Relaxed structures from a DFT study of Na on Zr's site in ZrO2 (Pca21)

They can include metastable forms and reference structures, such as a clean host or a free molecule. Learned potentials proposed many of the starting structures, and made any amorphous part.

A periodic cell (NaO64Zr31, charge -3), relaxed in DD-RSH-CAM:
96
Lattice="10.5722 0 0 5.2861 -10.1442 0 5.2861 0 -10.1948" pbc="T T T"
Zr 15.999 -8.951 -10.186
Zr 10.709 -3.855 -10.185
Zr 16.03 -3.893 -10.158
Zr 13.383 -1.179 -10.166
Zr 8.034 -1.141 -10.193
Na 10.711 -8.92 -10.123
O 14.647 -9.99 -8.926
O 12.031 -5.229 -8.918
O 17.313 -5.239 -8.896
O 9.387 -4.914 -8.919
O 14.685 -4.927 -8.901
O 11.97 -0.185 -8.934
O 19.818 -10.069 -8.838
O 6.775 -0.259 -8.807
O 16.592 -7.943 -8.4
O 8.657 -7.288 -8.381
O 13.963 -7.315 -8.433
O 6.006 -2.868 -8.386
O 11.302 -2.858 -8.393
O 8.673 -2.253 -8.4
O 13.957 -2.292 -8.408
O 11.364 -7.885 -8.126
Zr 18.357 -8.993 -7.678
Zr 5.121 -1.15 -7.663
Zr 10.382 -1.193 -7.659
Zr 13.001 -8.958 -7.632
Zr 10.405 -6.279 -7.612
Zr 15.704 -6.278 -7.645
Zr 7.76 -3.884 -7.634
Zr 13.053 -3.898 -7.631
O 14.405 -10.005 -6.372
O 6.45 -5.229 -6.357
O 14.394 -4.924 -6.365
O 11.769 -0.171 -6.402
O 9.122 -9.968 -6.333
O 11.753 -5.23 -6.343
O 9.092 -4.91 -6.344
O 6.456 -0.162 -6.315
O 7.22 -7.924 -5.877
O 15.14 -7.296 -5.877
O 7.207 -2.846 -5.852
O 9.856 -2.226 -5.862
O 9.862 -7.271 -5.798
O 12.497 -2.855 -5.84
O 4.557 -2.226 -5.85
O 12.538 -7.965 -5.731
Zr 16.042 -8.961 -5.118
Zr 10.747 -8.942 -5.06
Zr 8.092 -6.28 -5.067
Zr 13.397 -6.272 -5.064
Zr 5.453 -3.876 -5.077
Zr 10.736 -3.871 -5.067
Zr 8.103 -1.189 -5.077
Zr 13.395 -1.188 -5.082
O 12.037 -0.128 -3.874
O 9.413 -10.009 -3.809
O 14.707 -9.982 -3.837
O 6.798 -5.182 -3.825
O 12.05 -5.223 -3.805
O 9.421 -4.917 -3.805
O 14.695 -4.923 -3.814
O 6.771 -0.159 -3.79
O 6.022 -7.895 -3.373
O 11.294 -7.93 -3.268
O 8.683 -7.299 -3.325
O 13.938 -7.299 -3.316
O 6.007 -2.829 -3.309
O 11.3 -2.841 -3.297
O 3.366 -2.217 -3.299
O 8.664 -2.247 -3.346
Zr 13.069 -8.961 -2.513
Zr 7.727 -8.944 -2.501
Zr 5.112 -6.297 -2.477
Zr 10.41 -6.269 -2.529
Zr 7.77 -3.861 -2.527
Zr 13.045 -3.864 -2.517
Zr 5.128 -1.175 -2.516
Zr 10.431 -1.154 -2.489
O 14.288 -10.139 -1.369
O 1.327 -0.294 -1.356
O 9.133 -9.934 -1.258
O 6.445 -5.171 -1.272
O 11.758 -5.235 -1.267
O 9.099 -4.915 -1.271
O 3.818 -4.811 -1.259
O 6.428 -0.138 -1.263
O 7.262 -7.798 -0.899
O 4.455 -7.159 -0.841
O 7.179 -2.83 -0.767
O 12.486 -7.949 -0.735
O 9.886 -7.258 -0.742
O 1.917 -2.883 -0.714
O 9.851 -2.257 -0.749
O 4.547 -2.181 -0.748
Zr 8.08 -6.276 0.001
Zr 13.426 -6.28 -0.001
